Relaxed structures from a DFT study of interstitial P in Nb2O5 (C2/c)

They can include metastable forms and reference structures, such as a clean host or a free molecule. Learned potentials proposed many of the starting structures, and made any amorphous part.

A periodic cell (Nb20O50P, charge +5), relaxed in HSE06:
71
Lattice="6.3972 -7.3394 0.0298 -7.8231 -2.4465 5.3619 -4.9713 -7.3394 -5.4214" pbc="T T T"
P -4.56 -8.562 -4.751
O -2.973 -7.764 -4.639
O -5.221 -7.085 -4.161
Nb -0.676 -13.542 -4.089
Nb -3.485 -11.255 -3.969
Nb -3.408 -5.886 -3.979
O -1.709 -15.008 -3.406
O -1.768 -10.137 -3.388
O -4.395 -9.21 -3.198
O 2.05 -11.989 -2.814
O -0.734 -12.507 -2.657
O -7.146 -10.049 -2.584
O -0.797 -7.587 -2.621
O -3.28 -11.803 -2.081
O 3.221 -9.486 -1.951
O -3.261 -6.972 -1.968
Nb -4.235 -13.449 -1.382
O -6.037 -12.805 -1.372
Nb -1.401 -10.914 -1.421
Nb -7.841 -8.527 -1.394
Nb -4.226 -8.46 -1.372
Nb 2.17 -6.12 -1.41
O 0.404 -5.442 -1.378
O 0.39 -10.307 -1.334
O -6.028 -7.916 -1.339
Nb -1.378 -6.06 -1.345
Nb 2.128 -11.051 -1.23
O -2.454 -9.438 -0.76
O -2.442 -14.324 -0.743
O -8.94 -11.946 -0.718
O 3.964 -7.04 -0.705
O -2.367 -4.51 -0.703
O -4.93 -14.923 -0.189
O -4.919 -10.084 -0.247
O 1.479 -7.61 -0.175
O -4.887 -5.144 -0.122
O -7.805 -14.501 0.059
O -1.441 -11.946 0.061
O -8.094 -9.551 0.072
O -1.413 -7.064 0.127
O 1.279 -2.544 0.072
O -1.086 -1.904 0.316
O -3.95 -7.705 0.599
O 2.475 -5.262 0.637
O -3.818 -2.737 0.619
O -3.926 -12.549 0.66
Nb -4.967 -11.038 1.238
Nb -8.467 -6.045 1.229
O -6.764 -11.697 1.291
Nb -8.52 -11.082 1.31
Nb -2.076 -8.572 1.283
Nb 1.474 -8.561 1.319
O -6.72 -6.814 1.256
O -0.32 -9.24 1.354
Nb -4.941 -6.231 1.35
O -0.316 -4.349 1.358
Nb -2.159 -3.72 1.373
O -9.536 -7.653 1.936
O -3.135 -5.207 2.019
O -3.072 -10.142 2.053
O -5.609 -9.555 2.472
O 0.781 -7.033 2.526
O -5.697 -4.639 2.486
O -2.153 -7.6 2.774
O -8.487 -5.155 2.773
O -4.648 -7.014 3.304
O -4.67 -2.108 3.295
Nb -3.019 -10.998 3.858
Nb -5.513 -3.667 3.924
Nb -2.822 -6.145 4.009
O -7.426 -3.108 4.387

A periodic cell (Nb20O50P, charge +3), relaxed in r2SCAN:
71
Lattice="6.3972 -7.3394 0.0298 -7.8231 -2.4465 5.3619 -4.9713 -7.3394 -5.4214" pbc="T T T"
O -2.898 -7.784 -4.556
P -4.28 -8.702 -4.436
Nb -0.656 -13.504 -4.031
Nb -3.46 -11.354 -3.863
O -5.266 -6.737 -3.888
Nb -3.507 -5.815 -3.906
O -1.696 -15.056 -3.38
O -1.735 -10.186 -3.358
O -4.188 -9.367 -2.988
O 2.083 -11.762 -2.866
O -0.777 -12.487 -2.503
O -7.104 -10.053 -2.546
O -0.753 -7.619 -2.512
O -3.28 -11.827 -1.96
O 3.152 -9.392 -2.019
O -3.253 -6.929 -1.981
O -6.063 -12.685 -1.368
Nb -7.814 -8.514 -1.364
Nb 2.176 -6.11 -1.426
Nb -4.314 -13.466 -1.318
Nb -1.353 -10.925 -1.337
O 0.387 -10.164 -1.272
O -6.01 -7.845 -1.336
Nb -1.365 -6.076 -1.31
O 0.405 -5.35 -1.322
Nb 2.182 -10.861 -1.218
Nb -4.192 -8.408 -1.175
O -2.439 -14.31 -0.719
O -8.945 -11.881 -0.697
O -2.426 -9.416 -0.667
O 3.982 -6.963 -0.677
O -2.457 -4.562 -0.696
O -4.983 -15.007 -0.257
O -4.967 -10.115 -0.299
O 1.457 -7.64 -0.241
O -4.981 -5.182 -0.238
O 1.35 -2.606 0.111
O -1.511 -2.241 0.096
O -7.842 -14.378 0.177
O -1.4 -11.935 0.194
O -8.022 -9.537 0.154
O -1.395 -7.072 0.224
O -3.945 -12.628 0.668
O -3.922 -7.716 0.695
O 2.458 -5.333 0.654
O -3.953 -2.81 0.71
O -6.754 -11.778 1.333
Nb -8.501 -11.1 1.344
Nb -4.94 -11.049 1.266
Nb 1.47 -8.515 1.343
O -6.727 -6.931 1.296
Nb -8.462 -6.117 1.277
Nb -4.971 -6.135 1.304
O -0.292 -9.334 1.411
Nb -2.046 -8.622 1.38
O -0.327 -4.436 1.375
Nb -2.14 -3.725 1.364
O -3.166 -10.15 1.961
O -9.51 -7.695 1.988
O -3.189 -5.248 2.004
O -5.696 -9.501 2.39
O -5.742 -4.628 2.431
O 0.744 -6.993 2.485
O -8.52 -5.177 2.823
O -2.128 -7.617 2.91
O -4.664 -6.969 3.359
O -4.663 -2.07 3.35
Nb -5.595 -3.618 3.907
Nb -2.874 -10.964 3.975
O -1.046 -10.323 4.025
Nb -2.875 -6.105 4.038

A periodic cell (Nb20O50P, atomic moments summing to 0.7 μB), relaxed in r2SCAN:
71
Lattice="6.3972 -7.3394 0.0298 -7.8231 -2.4465 5.3619 -4.9713 -7.3394 -5.4214" pbc="T T T"
Nb -3.61 -11.063 -4.085
O -5.338 -6.895 -4.078
Nb -3.554 -6.142 -4.081
Nb -0.692 -13.474 -4.042
Nb -0.79 -8.738 -3.994
O -1.777 -14.987 -3.403
O -1.768 -10.244 -3.375
O 2.079 -11.94 -2.899
O -4.257 -9.547 -2.916
O -0.724 -12.528 -2.477
O -7.105 -10.024 -2.525
O -0.773 -7.653 -2.524
O -3.273 -11.876 -2.022
O 3.162 -9.426 -1.981
O -3.245 -6.971 -2.013
Nb -7.859 -8.385 -1.492
O -5.985 -7.763 -1.549
Nb -4.319 -13.396 -1.423
Nb 2.126 -10.958 -1.369
Nb -4.255 -8.51 -1.393
O 0.365 -5.387 -1.406
O -6.09 -12.632 -1.341
Nb -1.448 -10.981 -1.333
O 0.329 -10.235 -1.348
Nb -1.45 -6.062 -1.35
Nb 2.173 -6.056 -1.277
O -2.563 -14.241 -0.764
O -8.884 -11.907 -0.692
O -2.466 -9.437 -0.7
O -2.453 -4.517 -0.708
O 3.975 -6.979 -0.648
O -5.009 -14.962 -0.233
O -5.029 -10.021 -0.167
O 1.411 -7.618 -0.17
O -4.941 -5.15 -0.25
O 1.398 -2.73 -0.19
O -7.926 -9.679 0.08
O -7.814 -14.373 0.205
O -1.467 -11.939 0.21
O -1.44 -7.058 0.178
O -1.402 -2.136 0.201
O -3.983 -12.6 0.676
O -10.365 -10.169 0.681
O -3.959 -7.698 0.664
O 2.44 -5.255 0.707
O -3.952 -2.791 0.68
P -7.198 -8.441 0.87
Nb -4.973 -11.064 1.34
O -0.395 -9.342 1.317
Nb -2.179 -8.594 1.34
Nb -8.587 -6.155 1.274
Nb -4.823 -6.044 1.337
O -0.398 -4.475 1.324
Nb -2.142 -3.622 1.344
O -6.774 -11.758 1.36
Nb 1.374 -8.614 1.354
O -6.637 -6.513 1.45
O -3.157 -10.16 1.988
O -9.658 -7.705 1.99
O -3.108 -5.209 2.035
O 0.636 -7.049 2.471
O -5.577 -4.492 2.494
O -5.608 -9.559 2.585
O -2.145 -7.61 2.881
O -8.589 -5.211 2.86
O -4.642 -6.967 3.382
O -4.694 -2.019 3.374
Nb -2.84 -10.974 4.019
O -1.074 -10.234 4.029
Nb -5.664 -3.582 4.048
Nb -2.866 -6.081 4.064

A periodic cell (Nb20O50P, charge +5), relaxed in DD-RSH-CAM:
71
Lattice="6.3972 -7.3394 0.0298 -7.8231 -2.4465 5.3619 -4.9713 -7.3394 -5.4214" pbc="T T T"
P -4.56 -8.548 -4.748
O -2.993 -7.752 -4.634
O -5.223 -7.075 -4.171
Nb -0.68 -13.545 -4.101
Nb -3.482 -11.246 -3.973
Nb -3.405 -5.887 -3.97
O -1.71 -15.001 -3.398
O -1.767 -10.131 -3.383
O -4.399 -9.184 -3.2
O 2.076 -11.997 -2.789
O -0.739 -12.506 -2.687
O -7.158 -10.045 -2.601
O -0.815 -7.583 -2.645
O -3.282 -11.812 -2.098
O -3.267 -6.981 -1.969
O 3.239 -9.493 -1.936
Nb -4.232 -13.457 -1.372
O -6.039 -12.846 -1.375
Nb -1.407 -10.923 -1.435
Nb -7.847 -8.538 -1.399
Nb -4.225 -8.463 -1.374
Nb -1.387 -6.066 -1.354
Nb 2.174 -6.129 -1.402
O 0.401 -5.487 -1.387
O 0.388 -10.349 -1.335
O -6.034 -7.958 -1.332
Nb 2.135 -11.053 -1.218
O -2.458 -9.449 -0.767
O -2.444 -14.342 -0.736
O -8.943 -11.96 -0.71
O 3.961 -7.05 -0.703
O -2.361 -4.52 -0.694
O -4.919 -14.907 -0.162
O -4.9 -10.073 -0.221
O 1.497 -7.604 -0.149
O -4.868 -5.13 -0.1
O -7.82 -14.518 0.034
O -1.466 -11.959 0.031
O -8.113 -9.57 0.051
O -1.429 -7.074 0.101
O 1.279 -2.522 0.097
O -1.074 -1.887 0.313
O -3.958 -7.691 0.586
O 2.467 -5.25 0.629
O -3.814 -2.73 0.617
O -3.926 -12.537 0.656
Nb -4.955 -11.029 1.247
Nb -8.475 -6.039 1.222
O -6.756 -11.666 1.297
Nb -8.512 -11.082 1.305
O -0.323 -9.2 1.343
Nb -2.082 -8.567 1.269
Nb 1.478 -8.556 1.331
O -6.719 -6.768 1.254
Nb -4.937 -6.224 1.355
O -0.314 -4.317 1.363
Nb -2.161 -3.718 1.371
O -9.539 -7.644 1.94
O -3.132 -5.195 2.028
O -3.067 -10.129 2.063
O -5.593 -9.568 2.496
O -5.682 -4.646 2.513
O 0.793 -7.047 2.552
O -2.17 -7.589 2.745
O -8.497 -5.137 2.746
O -4.65 -7.027 3.293
O -4.67 -2.123 3.289
Nb -3.011 -10.997 3.862
Nb -5.507 -3.675 3.94
Nb -2.824 -6.159 3.996
O -7.419 -3.123 4.399
